Relaxed structures: BiVO4

In BiVO4, one Bi atom in 4 was replaced by Ge, In or Hf. All runs used one cell of 24 atoms, in which the atoms and the lattice relaxed.

Ge substituting for Bi in BiVO4 (I41/a), 1 in 4, spin-polarized, relaxed in r2SCAN:
24
Lattice="3.6354 -5.8555 -0.0318 3.6354 5.8555 -0.0318 -0.0328 0 7.1093" pbc="T T T"
O 4.119 3.544 0.437
O 1.228 0.547 0.651
V 6.428 -1.348 0.785
Bi 2.858 -1.579 0.929
O 5.063 -2.22 1.199
O 4.18 0.528 1.222
O 2.273 -3.442 2.252
O 6.822 -0.463 2.315
V 4.532 1.502 2.626
Ge 0.897 0.777 2.658
O 2.242 -0.463 2.937
O 3.155 2.413 3.032
O 4.884 0.528 4.031
O 4.001 -2.22 4.054
Bi 6.206 -1.579 4.323
V 2.636 -1.348 4.468
O 0.565 0.547 4.665
O 4.945 3.544 4.816
O 3.028 -0.437 5.891
O 2.224 2.35 5.865
V 0.88 1.376 6.213
Bi 4.516 1.385 6.181
O 3.171 -3.505 6.528
O 6.003 -0.437 6.471

Ge substituting for Bi in BiVO4 (I41/a), 1 in 4, spin-polarized, relaxed in PBEsol:
24
Lattice="3.5966 -5.7991 -0.0251 3.5966 5.7991 -0.0251 -0.0191 0 7.1341" pbc="T T T"
O 4.116 3.484 0.453
O 1.233 0.536 0.656
V 2.779 4.465 0.826
Bi 2.809 -1.528 0.934
O 5.019 -2.22 1.192
O 4.154 0.509 1.229
O 2.292 -3.429 2.287
O 6.751 -0.455 2.331
V 4.489 1.472 2.644
Ge 0.892 0.847 2.669
O 2.226 -0.455 2.957
O 3.089 2.37 3.026
O 3.958 -2.22 4.096
O 4.823 0.509 4.059
Bi 6.168 -1.528 4.354
V 2.601 -1.334 4.487
O 0.551 0.536 4.682
O 4.861 3.484 4.835
O 2.974 -0.432 5.923
O 2.222 2.33 5.884
V 0.882 1.348 6.236
Bi 4.479 1.411 6.211
O 5.984 -0.432 6.499
O 3.139 -3.469 6.563

Ge substituting for Bi in BiVO4 (I41/a), 1 in 4, spin-polarized, relaxed in r2SCAN+rVV10:
24
Lattice="3.6119 -5.8013 -0.0307 3.6119 5.8013 -0.0307 -0.0306 0 7.1035" pbc="T T T"
O 4.118 3.493 0.446
O 1.231 0.546 0.656
V 2.782 4.459 0.819
Bi 2.835 -1.547 0.931
O 5.035 -2.22 1.196
O 4.165 0.509 1.218
O 2.28 -3.42 2.266
O 6.779 -0.448 2.31
V 4.503 1.479 2.625
Ge 0.891 0.81 2.656
O 2.228 -0.448 2.941
O 3.115 2.381 3.015
O 4.842 0.509 4.033
O 3.972 -2.22 4.054
Bi 6.172 -1.547 4.32
V 2.613 -1.342 4.462
O 0.552 0.546 4.656
O 4.889 3.493 4.804
O 2.99 -0.433 5.887
O 2.219 2.338 5.862
V 0.876 1.361 6.208
Bi 4.488 1.399 6.177
O 3.146 -3.463 6.523
O 5.986 -0.433 6.467

In substituting for Bi in BiVO4 (I41/a), 1 in 4, relaxed in r2SCAN:
24
Lattice="3.5793 -5.7271 -0.0056 3.5793 5.7271 -0.0056 0.0196 0 7.1661" pbc="T T T"
O 1.278 0.598 0.591
O 4.099 3.347 0.555
Bi 2.693 -1.437 0.947
V 2.693 4.293 0.918
O 4.877 -2.348 1.332
O 4.138 0.502 1.305
O 2.397 -3.451 2.308
O 6.71 -0.496 2.295
In 0.902 1.425 2.686
V 4.481 1.452 2.68
O 2.253 -0.496 3.065
O 2.987 2.276 3.058
O 4.086 -2.348 4.028
O 4.825 0.502 4.056
V 2.69 -1.434 4.448
Bi 6.27 -1.437 4.413
O 0.526 0.598 4.781
O 4.864 3.347 4.805
O 3.042 -0.518 5.857
O 2.296 2.366 5.916
V 0.912 1.423 6.269
Bi 4.491 1.444 6.263
O 3.108 -3.362 6.617
O 5.941 -0.518 6.67

In substituting for Bi in BiVO4 (I41/a), 1 in 4, relaxed in PBEsol:
24
Lattice="3.5716 -5.7059 -0.0067 3.5716 5.7059 -0.0067 0.0175 0 7.15" pbc="T T T"
O 1.277 0.584 0.59
O 4.092 3.332 0.551
Bi 2.686 -1.429 0.939
V 2.687 4.278 0.914
O 4.865 -2.344 1.325
O 4.129 0.495 1.295
O 2.391 -3.43 2.304
O 6.693 -0.487 2.289
In 0.899 1.42 2.68
V 4.471 1.448 2.673
O 2.98 2.276 3.049
O 2.249 -0.487 3.057
O 4.077 -2.344 4.021
O 4.813 0.495 4.051
V 2.683 -1.428 4.438
Bi 6.256 -1.429 4.407
O 0.522 0.584 4.77
O 4.85 3.332 4.795
O 3.035 -0.511 5.852
O 2.291 2.36 5.9
Bi 4.48 1.432 6.248
V 0.908 1.414 6.255
O 3.097 -3.346 6.603
O 5.924 -0.511 6.644

In substituting for Bi in BiVO4 (I41/a), 1 in 4, relaxed in r2SCAN+rVV10:
24
Lattice="3.5694 -5.696 -0.006 3.5694 5.696 -0.006 0.0187 0 7.1475" pbc="T T T"
O 1.275 0.588 0.592
O 4.088 3.324 0.558
Bi 2.684 -1.427 0.942
V 2.685 4.271 0.916
O 4.862 -2.341 1.328
O 4.13 0.492 1.297
O 2.392 -3.428 2.304
O 6.69 -0.485 2.29
In 0.899 1.417 2.679
V 4.469 1.445 2.673
O 2.976 2.268 3.048
O 2.247 -0.485 3.055
O 4.076 -2.341 4.017
O 4.807 0.492 4.048
V 2.683 -1.425 4.435
Bi 6.253 -1.427 4.404
O 0.524 0.588 4.766
O 4.85 3.324 4.788
O 3.03 -0.509 5.846
O 2.29 2.358 5.902
Bi 4.478 1.431 6.246
V 0.909 1.413 6.253
O 3.096 -3.338 6.597
O 5.927 -0.509 6.647

Hf substituting for Bi in BiVO4 (I41/a), 1 in 4, spin-polarized, relaxed in r2SCAN:
24
Lattice="3.5892 -5.6539 -0.037 3.5892 5.6539 -0.037 -0.0432 0 7.1435" pbc="T T T"
O 1.246 0.648 0.67
O 4.055 3.271 0.659
V 2.687 4.242 0.921
Bi 2.742 -1.377 0.952
O 4.123 0.46 1.206
O 4.87 -2.325 1.341
O 2.527 -3.503 2.241
O 6.744 -0.457 2.26
V 4.47 1.487 2.633
Hf 0.881 1.412 2.67
O 2.196 -0.457 3.005
O 2.824 2.151 3.062
O 4.071 -2.325 3.924
O 4.817 0.46 4.059
Bi 6.198 -1.377 4.313
V 2.664 -1.412 4.381
O 4.886 3.271 4.606
O 0.516 0.648 4.669
O 2.944 -0.489 5.819
O 2.215 2.36 5.946
Bi 4.449 1.345 6.204
V 0.859 1.404 6.241
O 3.093 -3.294 6.499
O 5.953 -0.489 6.59

Hf substituting for Bi in BiVO4 (I41/a), 1 in 4, spin-polarized, relaxed in PBEsol:
24
Lattice="3.5655 -5.6242 -0.0074 3.5655 5.6242 -0.0074 0.0159 0 7.135" pbc="T T T"
O 4.086 3.246 0.65
O 1.271 0.656 0.692
Bi 2.695 -1.408 0.945
V 2.686 4.22 0.94
O 4.157 0.461 1.283
O 4.847 -2.329 1.382
O 2.497 -3.457 2.285
O 6.73 -0.444 2.307
Hf 0.897 1.407 2.674
V 4.463 1.443 2.666
O 2.196 -0.444 3.026
O 2.864 2.167 3.055
O 4.079 -2.329 3.951
O 4.768 0.461 4.049
V 2.675 -1.404 4.401
Bi 6.231 -1.408 4.387
O 0.524 0.656 4.656
O 4.84 3.246 4.683
O 2.949 -0.487 5.839
O 2.28 2.35 5.929
V 0.905 1.384 6.241
Bi 4.471 1.397 6.234
O 3.096 -3.274 6.546
O 5.993 -0.487 6.629

Hf substituting for Bi in BiVO4 (I41/a), 1 in 4, spin-polarized, relaxed in r2SCAN+rVV10:
24
Lattice="3.5825 -5.6217 -0.0388 3.5825 5.6217 -0.0388 -0.0469 0 7.1212" pbc="T T T"
O 1.244 0.639 0.667
O 4.053 3.24 0.668
Bi 2.734 -1.373 0.943
V 2.682 4.214 0.918
O 4.122 0.454 1.202
O 4.857 -2.319 1.333
O 2.523 -3.476 2.227
O 6.732 -0.451 2.251
V 4.461 1.491 2.622
Hf 0.878 1.405 2.661
O 2.189 -0.451 2.993
O 2.815 2.146 3.056
O 4.064 -2.319 3.911
O 4.799 0.454 4.042
Bi 6.187 -1.373 4.301
V 2.657 -1.408 4.364
O 4.868 3.24 4.576
O 0.512 0.639 4.655
O 2.927 -0.48 5.8
O 2.212 2.356 5.933
Bi 4.437 1.343 6.183
V 0.855 1.397 6.221
O 3.079 -3.265 6.471
O 5.948 -0.48 6.566
